Relaxed structures: Sr2ScSbO6

One point defect at a time was put into Sr2ScSbO6: O vacancy (5-fold site); O vacancy (4-fold site); Li interstitial. The perfect cell has 30 atoms. Its lattice was held, and the atoms relaxed.

Sr2ScSbO6 (C2/m), relaxed in r2SCAN+rVV10:
{"group": "C2/m", "cell": {"a": 9.808, "b": 5.668, "c": 5.705, "beta": 125.44}, "sites": [["O", "4i", 0.2433, 0.5, 0.8045], ["O", "8j", 0.0325, 0.2554, 0.2898], ["Sb", "2d", 0, 0.5, 0.5], ["Sc", "2a", 0, 0, 0], ["Sr", "4i", 0.2495, 0, 0.7451]]}

A neutral O vacancy (5-fold site) in Sr2ScSbO6 (C2/m), 30-atom cell, relaxed in r2SCAN:
29
Lattice="-3.3112 0 4.6603 6.5202 0 4.6592 -4.9157 8.5274 0.0006" pbc="T T T"
Sr -3.292 5.56 1.215
O -0.565 1.442 1.351
O -0.64 4.231 1.4
Sb -1.634 2.814 2.352
O -2.596 1.392 3.344
O 2.248 1.437 3.348
O -2.667 7.091 3.348
Sr -0.002 0 3.444
O -2.672 4.169 3.358
Sr -0.056 5.722 3.446
O 4.585 0 3.666
O -0.272 2.823 3.776
O -5.188 5.704 3.777
Sc 6.337 0 4.558
Sc 1.6 2.843 4.666
Sc -3.315 5.685 4.666
O 3.514 2.836 5.596
O -1.401 5.691 5.596
Sr 3.128 0 5.768
Sr -1.687 2.967 5.874
O 1.034 1.428 6.011
O -3.882 7.099 6.012
O 1.039 7.086 6.011
O 0.964 4.296 6.06
Sb -0.21 0 6.806
Sb -0.03 5.714 7.012
O -1.068 4.359 8.018
O -0.992 7.135 8.003
Sr 1.549 2.806 8.106

A neutral O vacancy (5-fold site) in Sr2ScSbO6 (C2/m), 30-atom cell, relaxed in PBEsol:
29
Lattice="-3.3048 0 4.6518 6.5004 0 4.6455 -4.9026 8.5032 0.0031" pbc="T T T"
Sr -3.289 5.537 1.223
O -0.535 1.434 1.353
O -0.616 4.231 1.415
Sb -1.631 2.805 2.347
O -2.616 1.377 3.319
O 2.214 1.44 3.323
O -2.695 4.157 3.346
O -2.689 7.064 3.326
Sr 0.003 0 3.425
Sr -0.05 5.711 3.432
O 4.555 0 3.682
O -0.289 2.803 3.802
O -5.192 5.7 3.805
Sc 6.312 0 4.542
Sc 1.593 2.834 4.654
Sc -3.309 5.67 4.657
O 3.517 2.836 5.548
O -1.386 5.667 5.551
Sr 3.115 0 5.759
Sr -1.691 2.966 5.872
O 1.062 1.43 6.01
O -3.84 7.073 6.013
O 1.063 7.07 6.002
O 0.982 4.272 6.064
Sb -0.209 0 6.782
Sb -0.033 5.698 6.996
O -1.097 4.346 7.994
O -1.018 7.127 7.967
Sr 1.547 2.792 8.08

A neutral O vacancy (5-fold site) in Sr2ScSbO6 (C2/m), 30-atom cell, relaxed in r2SCAN+rVV10:
29
Lattice="-3.3055 0 4.6502 6.5023 0 4.6441 -4.9039 8.5019 0.003" pbc="T T T"
Sr -3.284 5.549 1.212
O -0.563 1.437 1.35
O -0.638 4.22 1.394
Sb -1.631 2.806 2.346
O -2.59 1.388 3.339
O 2.24 1.43 3.337
O -2.669 4.159 3.348
O -2.664 7.072 3.34
Sr -0.006 0 3.444
Sr -0.056 5.706 3.439
O 4.572 0 3.654
O -0.272 2.82 3.768
O -5.176 5.682 3.771
Sc 6.323 0 4.547
Sc 1.595 2.836 4.653
Sc -3.309 5.666 4.656
O 3.502 2.824 5.577
O -1.402 5.678 5.58
Sr 3.12 0 5.752
Sr -1.685 2.953 5.859
O 1.024 1.423 5.995
O 0.96 4.282 6.041
O -3.88 7.079 5.998
O 1.036 7.065 5.997
Sb -0.219 0 6.785
Sb -0.032 5.696 6.993
O -1.071 4.343 7.995
O -0.992 7.114 7.986
Sr 1.543 2.796 8.086

A neutral O vacancy (4-fold site) in Sr2ScSbO6 (C2/m), 30-atom cell, relaxed in r2SCAN:
29
Lattice="-3.3112 0 4.6603 6.5202 0 4.6592 -4.9157 8.5274 0.0006" pbc="T T T"
O -0.556 1.665 1.203
Sr -3.358 5.662 1.187
O -0.83 4.516 1.541
Sb -1.646 2.879 2.307
O -2.555 1.353 3.167
O 2.37 1.353 3.26
Sr -0.001 0.084 3.41
O -2.761 4.092 3.447
O -2.806 7.183 3.54
Sr 0.056 5.611 3.629
O -0.238 2.85 3.698
O 4.699 0.088 3.798
O -5.214 5.693 3.774
Sc -3.285 0.026 4.629
Sc 1.659 2.78 4.608
Sc -3.331 5.571 4.624
O -1.495 0.037 5.571
O 3.482 2.932 5.573
O -1.523 5.751 5.639
Sr -1.568 2.745 5.849
Sr -1.652 8.505 5.768
O 0.996 1.384 5.915
O 0.928 4.364 5.919
O 0.879 7.152 6.061
Sb -4.885 8.35 6.931
Sb -0.073 5.696 7.012
O -1.03 4.241 7.926
Sr 1.539 2.699 8.067
O -1.128 6.992 8.054

A neutral O vacancy (4-fold site) in Sr2ScSbO6 (C2/m), 30-atom cell, relaxed in PBEsol:
29
Lattice="-3.3048 0 4.6518 6.5004 0 4.6455 -4.9026 8.5032 0.0031" pbc="T T T"
O -0.515 1.671 1.204
Sr -3.345 5.638 1.198
O -0.836 4.542 1.564
Sb -1.64 2.873 2.3
O -2.562 1.335 3.141
O 2.345 1.358 3.24
Sr -0.002 0.091 3.4
O -2.794 4.074 3.435
O -2.831 7.167 3.547
Sr 0.067 5.58 3.633
O -0.246 2.848 3.716
O 4.676 0.112 3.821
O -5.22 5.685 3.801
Sc -3.275 0.026 4.62
Sc 1.659 2.767 4.595
Sc -3.331 5.547 4.616
O -1.474 0.034 5.525
O 3.485 2.932 5.525
O -1.513 5.733 5.596
Sr -1.549 2.727 5.842
Sr -1.659 8.464 5.758
O 1.015 1.375 5.903
O 0.945 4.344 5.91
O 0.897 7.141 6.053
Sb -4.875 8.318 6.928
Sb -0.076 5.68 6.997
O -1.052 4.221 7.897
Sr 1.534 2.673 8.041
O -1.165 6.98 8.016

A neutral O vacancy (4-fold site) in Sr2ScSbO6 (C2/m), 30-atom cell, relaxed in r2SCAN+rVV10:
29
Lattice="-3.3055 0 4.6502 6.5023 0 4.6441 -4.9039 8.5019 0.003" pbc="T T T"
O -0.562 1.657 1.196
Sr -3.351 5.646 1.191
O -0.822 4.501 1.542
Sb -1.645 2.871 2.305
O -2.558 1.348 3.159
O 2.368 1.347 3.252
Sr -0.001 0.086 3.401
O -2.755 4.079 3.449
O -2.8 7.157 3.515
Sr 0.051 5.605 3.621
O -0.239 2.831 3.691
O 4.685 0.071 3.782
O -5.204 5.67 3.771
Sc -3.28 0.026 4.62
Sc 1.651 2.771 4.594
Sc -3.328 5.561 4.621
O -1.491 0.045 5.555
O 3.469 2.931 5.556
O -1.522 5.743 5.625
Sr -1.572 2.742 5.835
Sr -1.652 8.482 5.752
O 0.996 1.376 5.902
O 0.92 4.346 5.904
O 0.882 7.131 6.046
Sb -4.872 8.318 6.907
Sb -0.076 5.679 6.996
O -1.038 4.229 7.905
Sr 1.529 2.694 8.047
O -1.124 6.973 8.038

A neutral Li interstitial in Sr2ScSbO6 (C2/m), 30-atom cell, relaxed in r2SCAN:
{"group": "P-1", "cell": {"a": 5.717, "b": 8.014, "c": 9.843, "alpha": 113.97, "beta": 106.82, "gamma": 90.15}, "sites": [["Li", "1f", 0.5, 0, 0.5], ["O", "2i", 0.0415, 0.3022, 0.5241], ["O", "2i", 0.1351, 0.422, 0.8551], ["O", "2i", 0.1589, 0.9343, 0.3697], ["O", "2i", 0.1862, 0.9051, 0.8213], ["O", "2i", 0.2097, 0.41, 0.3119], ["O", "2i", 0.3071, 0.0341, 0.1434], ["O", "2i", 0.3835, 0.6345, 0.1953], ["O", "2i", 0.4648, 0.7803, 0.5301], ["O", "2i", 0.4672, 0.2538, 0.0205], ["Sb", "1d", 0.5, 0, 0], ["Sb", "2i", 0.1719, 0.6666, 0.3354], ["Sc", "1e", 0.5, 0.5, 0], ["Sc", "2i", 0.1745, 0.1709, 0.3352], ["Sr", "2i", 0.0014, 0.7447, 0.9927], ["Sr", "2i", 0.2947, 0.0985, 0.6981], ["Sr", "2i", 0.3329, 0.5926, 0.6698]]}

A neutral Li interstitial in Sr2ScSbO6 (C2/m), 30-atom cell, relaxed in PBEsol:
{"group": "P-1", "cell": {"a": 5.706, "b": 7.99, "c": 9.815, "alpha": 113.97, "beta": 106.83, "gamma": 90.16}, "sites": [["Li", "1f", 0.5, 0, 0.5], ["O", "2i", 0.0459, 0.3052, 0.5249], ["O", "2i", 0.1351, 0.4228, 0.8573], ["O", "2i", 0.1573, 0.9368, 0.3722], ["O", "2i", 0.1855, 0.9032, 0.8193], ["O", "2i", 0.2121, 0.4079, 0.3098], ["O", "2i", 0.3038, 0.0308, 0.1427], ["O", "2i", 0.3868, 0.6369, 0.1959], ["O", "2i", 0.4627, 0.7821, 0.534], ["O", "2i", 0.464, 0.2556, 0.0219], ["Sb", "1d", 0.5, 0, 0], ["Sb", "2i", 0.1718, 0.6667, 0.3358], ["Sc", "1e", 0.5, 0.5, 0], ["Sc", "2i", 0.1752, 0.171, 0.3354], ["Sr", "2i", 0.0006, 0.7434, 0.9918], ["Sr", "2i", 0.2935, 0.0983, 0.6988], ["Sr", "2i", 0.3337, 0.5939, 0.6706]]}

A neutral Li interstitial in Sr2ScSbO6 (C2/m), 30-atom cell, relaxed in r2SCAN+rVV10:
{"group": "P-1", "cell": {"a": 5.705, "b": 7.991, "c": 9.815, "alpha": 113.98, "beta": 106.84, "gamma": 90.13}, "sites": [["Li", "1f", 0.5, 0, 0.5], ["O", "2i", 0.0414, 0.3024, 0.5239], ["O", "2i", 0.1352, 0.4224, 0.8553], ["O", "2i", 0.1586, 0.9347, 0.3703], ["O", "2i", 0.1852, 0.9052, 0.8219], ["O", "2i", 0.2103, 0.4098, 0.3115], ["O", "2i", 0.3085, 0.0335, 0.1442], ["O", "2i", 0.3837, 0.6354, 0.1953], ["O", "2i", 0.4644, 0.7802, 0.5304], ["O", "2i", 0.4664, 0.2542, 0.0212], ["Sb", "1d", 0.5, 0, 0], ["Sb", "2i", 0.1718, 0.6666, 0.3354], ["Sc", "1e", 0.5, 0.5, 0], ["Sc", "2i", 0.1746, 0.1709, 0.3351], ["Sr", "2i", 0.0018, 0.7448, 0.9931], ["Sr", "2i", 0.2948, 0.0979, 0.6976], ["Sr", "2i", 0.3329, 0.5925, 0.6698]]}
